Relaxed structures: TiFeTe4

In TiFeTe4, every Fe atom was replaced by Co, Zn or Pd. Each began in the structure of TiFeTe4, and the atoms and the lattice relaxed within its symmetry.

TiCoTe4 (P2/m), unstable to distortion according to a learned potential, relaxed in rVV10:
{"group": "P2/m", "cell": {"a": 6.337, "b": 3.821, "c": 6.497, "beta": 90.4}, "sites": [["Co", "1a", 0, 0, 0], ["Te", "2m", 0.264, 0, 0.6789], ["Te", "2n", 0.2388, 0.5, 0.1479], ["Ti", "1f", 0, 0.5, 0.5]]}

TiPdTe4 (P2/m), held on the lattice of TiFeTe4, relaxed in rVV10:
{"group": "P2/m", "cell": {"a": 6.39, "b": 3.844, "c": 6.456, "beta": 90.73}, "sites": [["Pd", "1a", 0, 0, 0], ["Te", "2m", 0.2712, 0, 0.6637], ["Te", "2n", 0.2582, 0.5, 0.165], ["Ti", "1f", 0, 0.5, 0.5]]}
